FeCoNi2 (C2/m)

The starting structure is that of Fe (Fm-3m), with 1/2 of the Fe replaced by Ni and 1/4 of the Fe replaced by Co in one ordered arrangement.

VASP relaxed the cell in LDA, with PBE PAW potentials (Fe, Co, Ni), a 500 eV cutoff, Gaussian smearing of 0.1 eV. That geometry also served for LAK (VASP). A copy was also relaxed with the machine-learned potential SevenNet-l3i5.

Computing times, on virtual CPUs of a shared server
Method | k-points | One run
LDA (VASP) | 15×15×8 | 2.6 min on 6 CPUs
LAK (VASP) | 15×15×8 | 17 min on 12 CPUs
SevenNet-l3i5 | n/a | under 1 s on 1 CPU
One run is the wall time to compute the 4-atom cell from scratch, at fixed geometry with those k-points, plus any analysis of its bands, orbitals and charges, which differs between methods.

The density of states is a broadened average over interpolated bands, and can be 20% or more from the value at the Fermi level itself. The Fermi velocity is from interpolated bands, which at times puts it 10 to 20% too low. The spins were started parallel, and another order may lie lower.

{"space_group": "C2/m (No. 12)", "abc_angstrom": [8.124, 2.426, 4.197], "angles": [90, 100.01, 90], "sites": [["Fe", "2a", 0, 0, 0], ["Co", "2d", 0, 0.5, 0.5], ["Ni", "4i", 0.2489, 0, 0.7477]]}

At 0 K, SevenNet-l3i5 finds no imaginary vibration in a supercell of 32 atoms.

Formation energy (eV/atom): LDA gives 0.011, SevenNet-l3i5 gives −0.054
Spin moment per atom (μB): LDA gives 1.25, LAK gives 1.50
Volume per atom (Å³): LDA gives 10.18, SevenNet-l3i5 gives 10.84
Bulk modulus (GPa): SevenNet-l3i5 gives 182
Density of states at E_F (states/eV per atom): LDA gives 1.25, LAK gives 0.71
Mean Fermi velocity (10⁵ m/s): LDA gives 2.6, LAK gives 4.0

It has no band gap in LDA, and the states at the Fermi level are mainly Ni d, Co d and Fe d. In GPAW, LDA gives a density of states at E_F of 1.15 states/eV per atom.